Crystal record: BaSn7P10 (P1)

BaSn7P10 was derived from BaSi7P10 (P1) by replacing Si by Sn.

We optimised the atoms and lattice with plane-wave r2SCAN in VASP. We then ran the hybrid HSE06 (VASP) on the result. For comparison we relaxed it with PBEsol (GPAW).

Computing times, on virtual CPUs of a shared Intel Xeon server
Method | k-points | One run
r2SCAN (VASP) | 4×3×3 | not given
r2SCAN (GPAW) | 4×3×3 | 25 min on 8 CPUs
PBEsol (GPAW) | 4×3×3 | 4.2 min on 8 CPUs
SCAN (VASP) | 4×3×3 | not given
r2SCANh (VASP) | 2×2×2 | not given
HSE06 (VASP) | 2×2×2 | not given
One run is the wall time to compute the 18-atom cell from scratch, at fixed geometry with those k-points, plus any analysis of its bands, orbitals and charges, which differs between methods.

The formation energy's elemental references include orthorhombic P.

The crystal is triclinic (P1). Its primitive cell in extended XYZ format, in Å:
18
Lattice="-6.7916 -0.0155 0.0221 2.3363 -8.5168 0.0074 1.3181 3.0203 8.2497" pbc="T T T"
Sn 2.271 -5.713 3.701
Sn -0.124 -4.735 0.705
Sn -1.162 -0.24 6.093
Sn -1.095 -3.901 4.425
Sn -3.399 0.959 2.948
Sn -3.411 -2.749 1.395
Sn -4.526 -2.058 5.175
P 1.282 -0.378 6.782
P 1.177 -4.296 5.49
P -1.02 0.46 3.634
P -0.989 -2.826 2.147
P -0.98 -7.046 0.539
P -2.045 1.56 7.539
P -2.27 -2.556 6.198
P -2.241 -6.13 4.751
P -4.794 -1.163 2.842
P -4.441 -5.088 1.291
Ba 1.19 2.988 8.234

Property | r2SCAN | HSE06 | PBEsol
Band gap (eV) | 1.14 | 1.55 | 0.56
Formation energy (eV/atom) | −0.138 | n/a | −0.097
Volume per atom (Å³) | 26.56 | n/a | 25.17

In r2SCAN the gap is indirect; the valence edge is mainly P p; the conduction edge is mainly Sn s and P p. r2SCAN-L in the program VASP has no result, as it failed a test of convergence.

At 0 K, the machine-learned potential PET-MAD-S 1.6+D3(BJ) finds no imaginary vibration in a supercell of 36 atoms.